Crystal record: YScNi2Ga10 (Pmmm)

The starting structure is that of ScCoGa5 (P4/mmm), with Co replaced by Ni and half of the Sc replaced by Y in one ordered arrangement.

How was it computed?
The geometry is from LDA (GPAW, 600 eV cutoff) under symmetry constraints. Values from the machine-learned potential MACE-MPA-0 follow a separate relaxation.

Computing times, on virtual CPUs of a shared server
Method | k-points | One run
LDA (GPAW) | 8×5×4 | 2.5 min on 6 CPUs
MACE-MPA-0 | n/a | under 1 s on 1 CPU
One run is the wall time to compute the 14-atom cell from scratch, at fixed geometry with those k-points, plus any analysis of its bands, orbitals and charges, which differs between methods.

The density of states is a broadened average over interpolated bands, and can be 20% or more from the value at the Fermi level itself. The properties listed below are for a state with no moment on Ni.

Where are the atoms?
Orthorhombic, Pmmm (No. 47), with a = 4.109 Å, b = 6.555 Å, c = 8.220 Å
Sc 1a (0, 0, 0)
Ni 1e (0, 1/2, 0), 1g (0, 1/2, 1/2)
Ga 2o (1/2, 0.300, 0), 4u (0, 0.303, 0.246), 2s (1/2, 0, 0.243), 2p (1/2, 0.306, 1/2)
Y 1c (0, 0, 1/2)

What does the calculation predict?
Property | LDA | MACE-MPA-0
Formation energy (eV/atom) | −0.525 | −0.466
Volume per atom (Å³) | 15.81 | 17.11
Bulk modulus (GPa) | n/a | 88
Density of states within 0.4 eV of E_F (states/eV per atom) | 0.36 | n/a

It has no band gap in LDA.

What is known of its stability?
At 0 K, MACE-MPA-0 finds a vibration that is very soft or unstable.